Relaxed structures: NiCu5Al4

In NiCu5Al4, every Ni atom was replaced by Co, Ru or Pt. Each began in the structure of NiCu5Al4, and the atoms and the lattice relaxed within its symmetry.

NiCu5Al4 (P3m1), spin-polarized, relaxed in r2SCAN:
{"group": "P3m1", "cell": {"a": 2.668, "c": 21.02}, "sites": [["Al", "1a", 0, 0, 0.1327], ["Al", "1a", 0, 0, 0.3635], ["Al", "1a", 0, 0, 0.5621], ["Al", "1c", "2/3", "1/3", 0.2478], ["Cu", "1a", 0, 0, 0.9397], ["Cu", "1c", "2/3", "1/3", 0.035], ["Cu", "1c", "2/3", "1/3", 0.4638], ["Cu", "1c", "2/3", "1/3", 0.6583], ["Cu", "1c", "2/3", "1/3", 0.845], ["Ni", "1a", 0, 0, 0.7521]]}

NiCu5Al4 (P3m1), spin-polarized, relaxed in PBEsol:
{"group": "P3m1", "cell": {"a": 2.661, "c": 21.053}, "sites": [["Al", "1a", 0, 0, 0.1309], ["Al", "1a", 0, 0, 0.3648], ["Al", "1a", 0, 0, 0.5634], ["Al", "1c", "2/3", "1/3", 0.2475], ["Cu", "1a", 0, 0, 0.9386], ["Cu", "1c", "2/3", "1/3", 0.0333], ["Cu", "1c", "2/3", "1/3", 0.4653], ["Cu", "1c", "2/3", "1/3", 0.6593], ["Cu", "1c", "2/3", "1/3", 0.8445], ["Ni", "1a", 0, 0, 0.7524]]}

NiCu5Al4 (P3m1), spin-polarized, relaxed in HSE06:
{"group": "P3m1", "cell": {"a": 2.697, "c": 21.464}, "sites": [["Al", "1a", 0, 0, 0.1339], ["Al", "1a", 0, 0, 0.3631], ["Al", "1a", 0, 0, 0.5601], ["Al", "1c", "2/3", "1/3", 0.2482], ["Cu", "1a", 0, 0, 0.9411], ["Cu", "1c", "2/3", "1/3", 0.0366], ["Cu", "1c", "2/3", "1/3", 0.4628], ["Cu", "1c", "2/3", "1/3", 0.6557], ["Cu", "1c", "2/3", "1/3", 0.8463], ["Ni", "1a", 0, 0, 0.7522]]}

NiCu5Al4 (P3m1), spin-polarized, relaxed in HISS (doubtful):
{"group": "P3m1", "cell": {"a": 2.693, "c": 21.417}, "sites": [["Al", "1a", 0, 0, 0.1346], ["Al", "1a", 0, 0, 0.3628], ["Al", "1a", 0, 0, 0.5594], ["Al", "1c", "2/3", "1/3", 0.2485], ["Cu", "1a", 0, 0, 0.9418], ["Cu", "1c", "2/3", "1/3", 0.0375], ["Cu", "1c", "2/3", "1/3", 0.4622], ["Cu", "1c", "2/3", "1/3", 0.6549], ["Cu", "1c", "2/3", "1/3", 0.8466], ["Ni", "1a", 0, 0, 0.7519]]}

CoCu5Al4 (P3m1), spin-polarized, relaxed in PBEsol:
{"group": "P3m1", "cell": {"a": 2.657, "c": 21.145}, "sites": [["Al", "1a", 0, 0, 0.1314], ["Al", "1a", 0, 0, 0.3645], ["Al", "1a", 0, 0, 0.5621], ["Al", "1c", "2/3", "1/3", 0.2478], ["Co", "1a", 0, 0, 0.7525], ["Cu", "1a", 0, 0, 0.9396], ["Cu", "1c", "2/3", "1/3", 0.0341], ["Cu", "1c", "2/3", "1/3", 0.4644], ["Cu", "1c", "2/3", "1/3", 0.6581], ["Cu", "1c", "2/3", "1/3", 0.8454]]}

CoCu5Al4 (P3m1), spin-polarized, relaxed in HSE06 (doubtful: the run may have ended in a false, metastable or unconverged electronic or spin state):
{"group": "P3m1", "cell": {"a": 2.689, "c": 21.665}, "sites": [["Al", "1a", 0, 0, 0.1344], ["Al", "1a", 0, 0, 0.3626], ["Al", "1a", 0, 0, 0.5584], ["Al", "1c", "2/3", "1/3", 0.2482], ["Co", "1a", 0, 0, 0.7517], ["Cu", "1a", 0, 0, 0.9432], ["Cu", "1c", "2/3", "1/3", 0.0377], ["Cu", "1c", "2/3", "1/3", 0.4617], ["Cu", "1c", "2/3", "1/3", 0.6537], ["Cu", "1c", "2/3", "1/3", 0.8484]]}

CoCu5Al4 (P3m1), spin-polarized, relaxed in HISS (doubtful: the run may have ended in a false, metastable or unconverged electronic or spin state):
{"group": "P3m1", "cell": {"a": 2.706, "c": 21.513}, "sites": [["Al", "1a", 0, 0, 0.1356], ["Al", "1a", 0, 0, 0.3624], ["Al", "1a", 0, 0, 0.5579], ["Al", "1c", "2/3", "1/3", 0.2489], ["Co", "1a", 0, 0, 0.7492], ["Cu", "1a", 0, 0, 0.9442], ["Cu", "1c", "2/3", "1/3", 0.039], ["Cu", "1c", "2/3", "1/3", 0.4611], ["Cu", "1c", "2/3", "1/3", 0.6524], ["Cu", "1c", "2/3", "1/3", 0.8492]]}

RuCu5Al4 (P3m1), spin-polarized, relaxed in PBEsol:
{"group": "P3m1", "cell": {"a": 2.678, "c": 21.315}, "sites": [["Al", "1a", 0, 0, 0.1332], ["Al", "1a", 0, 0, 0.3628], ["Al", "1a", 0, 0, 0.5578], ["Al", "1c", "2/3", "1/3", 0.2477], ["Cu", "1a", 0, 0, 0.9439], ["Cu", "1c", "2/3", "1/3", 0.0372], ["Cu", "1c", "2/3", "1/3", 0.4617], ["Cu", "1c", "2/3", "1/3", 0.6524], ["Cu", "1c", "2/3", "1/3", 0.8509], ["Ru", "1a", 0, 0, 0.7524]]}

RuCu5Al4 (P3m1), spin-polarized, relaxed in HSE06:
{"group": "P3m1", "cell": {"a": 2.701, "c": 21.698}, "sites": [["Al", "1a", 0, 0, 0.135], ["Al", "1a", 0, 0, 0.3623], ["Al", "1a", 0, 0, 0.5568], ["Al", "1c", "2/3", "1/3", 0.2486], ["Cu", "1a", 0, 0, 0.9444], ["Cu", "1c", "2/3", "1/3", 0.0388], ["Cu", "1c", "2/3", "1/3", 0.4607], ["Cu", "1c", "2/3", "1/3", 0.6511], ["Cu", "1c", "2/3", "1/3", 0.8508], ["Ru", "1a", 0, 0, 0.7515]]}

RuCu5Al4 (P3m1), spin-polarized, relaxed in HISS:
{"group": "P3m1", "cell": {"a": 2.698, "c": 21.647}, "sites": [["Al", "1a", 0, 0, 0.1361], ["Al", "1a", 0, 0, 0.3614], ["Al", "1a", 0, 0, 0.5558], ["Al", "1c", "2/3", "1/3", 0.2487], ["Cu", "1a", 0, 0, 0.9456], ["Cu", "1c", "2/3", "1/3", 0.0401], ["Cu", "1c", "2/3", "1/3", 0.4596], ["Cu", "1c", "2/3", "1/3", 0.6499], ["Cu", "1c", "2/3", "1/3", 0.8515], ["Ru", "1a", 0, 0, 0.7513]]}

PtCu5Al4 (P3m1), relaxed in HSE06:
{"group": "P3m1", "cell": {"a": 2.73, "c": 21.513}, "sites": [["Al", "1a", 0, 0, 0.1357], ["Al", "1a", 0, 0, 0.3615], ["Al", "1a", 0, 0, 0.5565], ["Al", "1c", "2/3", "1/3", 0.2484], ["Cu", "1a", 0, 0, 0.945], ["Cu", "1c", "2/3", "1/3", 0.0394], ["Cu", "1c", "2/3", "1/3", 0.4601], ["Cu", "1c", "2/3", "1/3", 0.65], ["Cu", "1c", "2/3", "1/3", 0.8519], ["Pt", "1a", 0, 0, 0.7515]]}

PtCu5Al4 (P3m1), relaxed in HISS:
{"group": "P3m1", "cell": {"a": 2.723, "c": 21.462}, "sites": [["Al", "1a", 0, 0, 0.1362], ["Al", "1a", 0, 0, 0.3612], ["Al", "1a", 0, 0, 0.5561], ["Al", "1c", "2/3", "1/3", 0.2486], ["Cu", "1a", 0, 0, 0.9454], ["Cu", "1c", "2/3", "1/3", 0.04], ["Cu", "1c", "2/3", "1/3", 0.4597], ["Cu", "1c", "2/3", "1/3", 0.6498], ["Cu", "1c", "2/3", "1/3", 0.8518], ["Pt", "1a", 0, 0, 0.7513]]}
